Relaxed structures: K3CaHP2O8

In K3CaHP2O8, one P atom in 8 was replaced by N, Si or As. All runs used one cell of 60 atoms, in which the atoms and the lattice relaxed.

K3CaHP2O8 (C2/m), relaxed in r2SCAN:
{"group": "C2/m", "cell": {"a": 9.88, "b": 5.725, "c": 7.398, "beta": 94.58}, "sites": [["Ca", "2c", 0, 0, 0.5], ["H", "2b", 0, 0.5, 0], ["K", "2a", 0, 0, 0], ["K", "4i", 0.169, 0.5, 0.6875], ["O", "4i", 0.1211, 0.5, 0.0373], ["O", "4i", 0.1846, 0, 0.7204], ["O", "8j", 0.099, 0.2801, 0.3281], ["P", "4i", 0.1604, 0.5, 0.2471]]}

K3CaHP2O8 (C2/m), relaxed in PBEsol:
{"group": "C2/m", "cell": {"a": 9.865, "b": 5.717, "c": 7.391, "beta": 94.42}, "sites": [["Ca", "2c", 0, 0, 0.5], ["H", "2b", 0, 0.5, 0], ["K", "2a", 0, 0, 0], ["K", "4i", 0.1687, 0.5, 0.6875], ["O", "4i", 0.1217, 0.5, 0.0369], ["O", "4i", 0.1827, 0, 0.7208], ["O", "8j", 0.0996, 0.2786, 0.3295], ["P", "4i", 0.1612, 0.5, 0.2476]]}

K3CaHP2O8 (C2/m), relaxed in r2SCAN+rVV10:
{"group": "C2/m", "cell": {"a": 9.828, "b": 5.695, "c": 7.346, "beta": 94.4}, "sites": [["Ca", "2c", 0, 0, 0.5], ["H", "2b", 0, 0.5, 0], ["K", "2a", 0, 0, 0], ["K", "4i", 0.1684, 0.5, 0.6854], ["O", "4i", 0.122, 0.5, 0.0344], ["O", "4i", 0.183, 0, 0.7221], ["O", "8j", 0.0996, 0.2791, 0.3273], ["P", "4i", 0.1614, 0.5, 0.2453]]}

N substituting for P in K3CaHP2O8 (C2/m), 1 in 8, relaxed in r2SCAN:
60
Lattice="0.5705 5.6964 -7.3827 0.5705 -5.6964 -7.3827 -9.838 0 -0.0372" pbc="T T T"
K -8.648 0 -14.771
O -2.57 0 -14.494
P -2.319 0 -12.965
O -0.809 0 -12.676
O -7.917 -1.6 -12.389
O -2.974 -1.258 -12.35
K -5.624 0 -12.431
O -2.974 1.258 -12.35
O -7.917 1.6 -12.389
Ca -4.053 -2.831 -11.104
Ca -8.952 0 -11.145
Ca -4.053 2.831 -11.104
O -0.162 -1.576 -9.758
O -5.135 -1.116 -9.804
O -5.135 1.116 -9.804
O -0.162 1.576 -9.758
K -7.383 -2.811 -9.683
O -7.064 0 -9.681
K -2.514 0 -9.651
K -7.383 2.811 -9.683
O -2.358 -2.814 -9.468
O -2.358 2.814 -9.468
N -5.77 0 -9.411
P -0.855 -2.831 -9.217
P -0.855 2.831 -9.217
O -5.713 0 -7.845
H -4.726 0 -7.657
O -0.648 -2.842 -7.64
O -0.648 2.842 -7.64
H 0.389 -2.837 -7.401
K -9.198 0 -7.358
H 0.389 2.837 -7.401
K -4.299 -2.803 -7.349
K -4.299 2.803 -7.349
O -8.069 -2.819 -7.131
O -3.17 0 -7.108
O -8.069 2.819 -7.131
P -7.818 -2.839 -5.603
P -2.914 0 -5.592
P -7.818 2.839 -5.603
O -6.308 -2.857 -5.31
O -1.403 0 -5.277
O -6.308 2.857 -5.31
K -6.156 0 -5.132
K -1.263 -2.834 -5.048
O -8.458 -1.582 -4.977
O -3.567 -1.258 -4.954
O -3.567 1.258 -4.954
O -8.458 1.582 -4.977
K -1.263 2.834 -5.048
Ca -9.536 0 -3.727
O -0.765 -1.603 -2.394
O -5.68 -1.262 -2.419
O -5.68 1.262 -2.419
O -0.765 1.603 -2.394
K -3.067 0 -2.322
O -7.852 0 -2.078
P -6.347 0 -1.854
O -6.111 0 -0.283
H -5.064 0 -0.042

N substituting for P in K3CaHP2O8 (C2/m), 1 in 8, relaxed in PBEsol:
60
Lattice="0.5803 5.6848 -7.3687 0.5803 -5.6848 -7.3687 -9.8181 0 -0.0226" pbc="T T T"
H -3.732 0 -14.742
K 1.156 0 -14.729
O -2.541 0 -14.468
P -2.298 0 -12.913
O -0.781 0 -12.657
O -7.89 -1.586 -12.351
K -5.596 0 -12.434
O -7.89 1.586 -12.351
O -2.957 -1.265 -12.316
O -2.957 1.265 -12.316
Ca -4.034 -2.829 -11.062
Ca -8.926 0 -11.093
Ca -4.034 2.829 -11.062
O -0.155 -1.564 -9.752
O -5.121 -1.118 -9.792
O -5.121 1.118 -9.792
O -0.155 1.564 -9.752
K -7.362 -2.811 -9.654
O -7.045 0 -9.657
K -7.362 2.811 -9.654
K -2.5 0 -9.616
O -2.36 -2.802 -9.439
N -5.75 0 -9.393
O -2.36 2.802 -9.439
P -0.845 -2.825 -9.18
P -0.845 2.825 -9.18
O -5.679 0 -7.824
O -0.608 -2.836 -7.618
H -4.67 0 -7.625
O -0.608 2.836 -7.618
H 0.542 -2.827 -7.36
H 0.542 2.827 -7.36
K -4.293 -2.777 -7.341
K 0.571 0 -7.307
K -4.293 2.777 -7.341
O -8.061 -2.805 -7.111
O -3.176 0 -7.097
O -8.061 2.805 -7.111
P -7.799 -2.832 -5.562
P -2.914 0 -5.573
P -7.799 2.832 -5.562
O -6.28 -2.85 -5.307
O -1.393 0 -5.275
O -6.28 2.85 -5.307
K -6.144 0 -5.109
K -1.262 -2.823 -5.045
K -1.262 2.823 -5.045
O -8.443 -1.569 -4.944
O -3.565 -1.266 -4.935
O -3.565 1.266 -4.935
O -8.443 1.569 -4.944
Ca -9.525 0 -3.687
O -0.778 -1.59 -2.404
O -5.683 -1.269 -2.429
O -5.683 1.269 -2.429
O -0.778 1.59 -2.404
K -3.066 0 -2.329
O -7.855 0 -2.054
P -6.336 0 -1.825
O -6.062 0 -0.273

Si substituting for P in K3CaHP2O8 (C2/m), 1 in 8, spin-polarized, relaxed in r2SCAN:
60
Lattice="0.5614 5.7386 -7.3988 0.5614 -5.7386 -7.3988 -9.9217 0 -0.0563" pbc="T T T"
K -8.603 0 -14.844
H -3.673 0 -14.746
O -2.647 0 -14.522
P -2.372 0 -12.951
O -0.859 0 -12.779
O -8.002 -1.607 -12.45
K -5.69 0 -12.503
O -8.002 1.608 -12.45
O -3.023 -1.259 -12.37
O -3.023 1.26 -12.37
Ca 0.839 0 -11.144
O -0.259 -1.617 -9.88
O -5.167 -1.293 -9.871
O -5.167 1.294 -9.871
O -0.259 1.617 -9.88
K -7.523 -2.905 -9.79
K -7.523 2.906 -9.79
O -7.476 0 -9.554
K -2.545 0 -9.65
O -2.406 -2.897 -9.476
O -2.406 2.898 -9.476
P -0.896 -2.872 -9.278
P -0.896 2.873 -9.278
Si -5.906 0 -9.232
O -0.636 -2.835 -7.705
O -0.636 2.835 -7.705
O -5.685 0 -7.594
H 0.392 -2.851 -7.473
H 0.392 2.852 -7.473
K -4.468 -2.83 -7.416
K -9.285 0 -7.423
H -4.697 0 -7.381
K -4.468 2.831 -7.416
O -8.124 -2.866 -7.183
O -8.124 2.867 -7.183
O -3.151 0 -7.12
P -7.898 -2.868 -5.65
P -7.898 2.868 -5.65
P -2.919 0 -5.6
O -6.393 -2.866 -5.323
O -1.412 0 -5.276
O -6.393 2.867 -5.323
K -1.277 -2.845 -5.11
K -1.277 2.845 -5.11
O -8.569 -1.614 -5.04
O -3.58 -1.258 -4.981
K -6.264 0 -5.026
O -3.58 1.258 -4.981
O -8.569 1.615 -5.04
Ca -9.621 0 -3.78
Ca -4.674 -2.835 -3.735
Ca -4.674 2.836 -3.735
O -0.778 -1.603 -2.421
O -5.733 -1.255 -2.426
K -3.095 0 -2.355
O -5.733 1.256 -2.426
O -0.778 1.604 -2.421
O -7.908 0 -2.172
P -6.409 0 -1.822
O -6.206 0 -0.291

Si substituting for P in K3CaHP2O8 (C2/m), 1 in 8, spin-polarized, relaxed in PBEsol:
60
Lattice="0.5625 5.7331 -7.3851 0.5625 -5.7331 -7.3851 -9.8968 0 -0.0527" pbc="T T T"
K -8.648 0 -14.814
H -3.74 0 -14.74
O -2.656 0 -14.502
P -2.362 0 -12.939
O -0.838 0 -12.765
K -5.668 0 -12.464
O -7.977 -1.598 -12.417
O -7.977 1.599 -12.417
O -3.009 -1.264 -12.336
O -3.009 1.265 -12.336
Ca 0.835 0 -11.11
O -0.266 -1.608 -9.878
O -5.16 -1.313 -9.861
O -5.16 1.314 -9.861
O -0.266 1.609 -9.878
K -7.497 -2.881 -9.765
K -7.497 2.882 -9.765
K -2.555 0 -9.644
O -7.474 0 -9.529
O -2.413 -2.899 -9.444
O -2.413 2.899 -9.444
P -0.892 -2.869 -9.246
Si -5.887 0 -9.228
P -0.892 2.87 -9.246
O -0.607 -2.826 -7.683
O -0.607 2.827 -7.683
O -5.652 0 -7.58
K -4.444 -2.807 -7.421
H 0.49 -2.843 -7.434
K -9.277 0 -7.424
H -4.639 0 -7.372
K -4.444 2.808 -7.421
H 0.49 2.844 -7.434
O -8.124 -2.854 -7.172
O -8.124 2.855 -7.172
O -3.151 0 -7.104
P -7.875 -2.864 -5.627
P -2.905 0 -5.576
P -7.875 2.865 -5.627
O -6.358 -2.866 -5.339
O -1.388 0 -5.272
O -6.358 2.867 -5.339
K -1.276 -2.85 -5.103
K -1.276 2.851 -5.103
O -8.538 -1.605 -5.008
O -3.566 -1.264 -4.953
K -6.237 0 -5.038
O -3.566 1.264 -4.953
O -8.538 1.605 -5.008
Ca -9.602 0 -3.756
Ca -4.663 -2.849 -3.717
Ca -4.663 2.85 -3.717
O -0.78 -1.594 -2.424
O -5.732 -1.26 -2.442
O -5.732 1.26 -2.442
O -0.78 1.595 -2.424
K -3.089 0 -2.331
O -7.916 0 -2.134
P -6.402 0 -1.829
O -6.17 0 -0.287

Si substituting for P in K3CaHP2O8 (C2/m), 1 in 8, spin-polarized, relaxed in r2SCAN+rVV10:
60
Lattice="0.5481 5.7066 -7.3447 0.5481 -5.7066 -7.3447 -9.8671 0 -0.0696" pbc="T T T"
K -8.584 0 -14.748
H -3.69 0 -14.65
O -2.655 0 -14.444
P -2.366 0 -12.878
O -0.853 0 -12.716
O -7.971 -1.594 -12.381
K -5.674 0 -12.402
O -7.971 1.595 -12.381
O -3.013 -1.258 -12.289
O -3.013 1.258 -12.289
Ca 0.816 0 -11.064
O -0.282 -1.602 -9.81
O -5.158 -1.288 -9.8
O -5.158 1.288 -9.8
O -0.282 1.603 -9.81
K -7.499 -2.884 -9.749
K -7.499 2.885 -9.749
K -2.555 0 -9.608
O -7.47 0 -9.479
O -2.423 -2.883 -9.388
O -2.423 2.884 -9.388
P -0.913 -2.856 -9.198
Si -5.903 0 -9.157
P -0.913 2.857 -9.198
O -0.64 -2.815 -7.629
O -0.64 2.816 -7.629
O -5.675 0 -7.521
K -4.449 -2.816 -7.366
H 0.397 -2.834 -7.413
K -9.267 0 -7.387
K -4.449 2.817 -7.366
H 0.397 2.835 -7.413
H -4.682 0 -7.325
O -8.071 -2.852 -7.168
O -8.071 2.852 -7.168
O -3.134 0 -7.098
P -7.85 -2.852 -5.635
P -2.901 0 -5.579
P -7.85 2.852 -5.635
O -6.349 -2.849 -5.301
O -1.396 0 -5.256
O -6.349 2.85 -5.301
K -1.271 -2.831 -5.063
K -1.271 2.832 -5.063
O -8.525 -1.6 -5.027
O -3.562 -1.256 -4.958
K -6.235 0 -4.981
O -3.562 1.257 -4.958
O -8.525 1.601 -5.027
Ca -9.574 0 -3.765
Ca -4.65 -2.82 -3.71
Ca -4.65 2.821 -3.71
O -0.784 -1.589 -2.399
O -5.707 -1.253 -2.404
K -3.085 0 -2.352
O -5.707 1.254 -2.404
O -0.784 1.589 -2.399
O -7.882 0 -2.163
P -6.387 0 -1.803
O -6.192 0 -0.271

Si substituting for P in K3CaHP2O8 (C2/m), 1 in 8, spin-polarized, relaxed in HSE06:
60
Lattice="0.5856 5.747 -7.4699 0.5856 -5.747 -7.4699 -9.9742 0 -0.0282" pbc="T T T"
K -8.605 0 -14.944
H -3.604 0 -14.882
O -2.593 0 -14.628
P -2.344 0 -13.053
O -0.837 0 -12.861
K -5.692 0 -12.688
O -7.991 -1.61 -12.508
O -3.003 -1.26 -12.492
O -3.003 1.261 -12.492
O -7.991 1.611 -12.508
Ca -9.085 0 -11.248
O -0.252 -1.632 -9.983
O -5.131 -1.191 -10.01
O -5.131 1.191 -10.01
O -0.252 1.633 -9.983
K -7.562 -2.916 -9.817
K -7.562 2.917 -9.817
K -2.513 0 -9.687
O -2.393 -2.909 -9.571
O -7.531 0 -9.559
O -2.393 2.91 -9.571
P -0.884 -2.883 -9.38
P -0.884 2.884 -9.38
Si -5.98 0 -9.282
O -0.629 -2.843 -7.808
O -0.629 2.844 -7.808
O -5.666 0 -7.673
H 0.382 -2.86 -7.551
H 0.382 2.861 -7.551
H -4.672 0 -7.463
K -4.421 -2.878 -7.435
K -9.305 0 -7.446
K -4.421 2.879 -7.435
O -8.19 -2.879 -7.179
O -8.19 2.88 -7.179
O -3.175 0 -7.15
P -7.93 -2.876 -5.655
P -7.93 2.877 -5.655
P -2.921 0 -5.635
O -6.418 -2.87 -5.366
O -6.418 2.871 -5.366
O -1.412 0 -5.332
K -1.254 -2.853 -5.175
K -1.254 2.854 -5.175
K -6.291 0 -5.085
O -8.588 -1.623 -5.035
O -3.572 -1.257 -5.012
O -3.572 1.258 -5.012
O -8.588 1.624 -5.035
Ca -4.678 -2.826 -3.787
Ca -9.66 0 -3.785
Ca -4.678 2.826 -3.787
O -5.771 -1.262 -2.466
O -5.771 1.262 -2.466
O -0.79 -1.603 -2.446
K -3.108 0 -2.357
O -0.79 1.604 -2.446
O -7.932 0 -2.156
P -6.424 0 -1.853
O -6.177 0 -0.33
